Relaxed structures: CdSnAs2

Films of CdSnAs2 with (110) faces were cut to different thicknesses. Each has the bulk's composition, and bare surfaces. The in-plane lattice was held at the bulk's, and all atoms relaxed.

The (110) surface of CdSnAs2 (I-42d), 4.3 Å film, relaxed in PBEsol (VASP):
8
Lattice="7.3979 0.002 0 -2.3543 7.0133 0 0 0 15.1719" pbc="T T F"
As 1.098 4.472 6.025
As 6.008 1.026 6.469
Sn 1.475 6.736 7.13
Cd -0.933 3.55 7.377
Cd 2.766 3.551 7.795
Sn -2.224 6.735 8.042
As 2.309 1.025 8.703
As 4.797 4.473 9.147

The (110) surface of CdSnAs2 (I-42d), 6.5 Å film, relaxed in PBEsol (VASP):
12
Lattice="7.3979 0.002 0 -2.3543 7.0133 0 0 0 17.3315" pbc="T T F"
As 1.349 4.425 6.151
As 6.19 0.79 6.359
Cd -0.922 3.373 6.921
Sn 1.472 6.832 6.937
Sn 7.281 0.086 8.666
As 2.345 1.097 8.662
Cd 2.099 3.812 8.666
As 4.751 4.443 8.67
Sn -0.963 3.444 10.395
Cd 1.553 6.816 10.411
As 6.267 0.896 10.972
As 1.279 4.328 11.18

The (110) surface of CdSnAs2 (I-42d), 8.6 Å film, relaxed in PBEsol (VASP):
16
Lattice="7.3979 0.002 0 -2.3543 7.0133 0 0 0 19.4912" pbc="T T F"
As 1.347 4.44 6.08
As 6.168 0.787 6.37
Cd -0.85 3.357 6.978
Sn 1.506 6.77 7.065
Cd 2.35 3.7 8.437
Sn 7.29 0.046 8.622
As 4.891 4.424 8.694
As 2.348 1.032 8.751
As 1.171 4.538 10.74
As 6.069 0.917 10.797
Sn 6.113 3.553 10.869
Cd 3.527 0.193 11.054
Sn 2.683 3.264 12.426
Cd -2.027 6.864 12.514
As 4.991 4.293 13.122
As 2.524 0.933 13.411
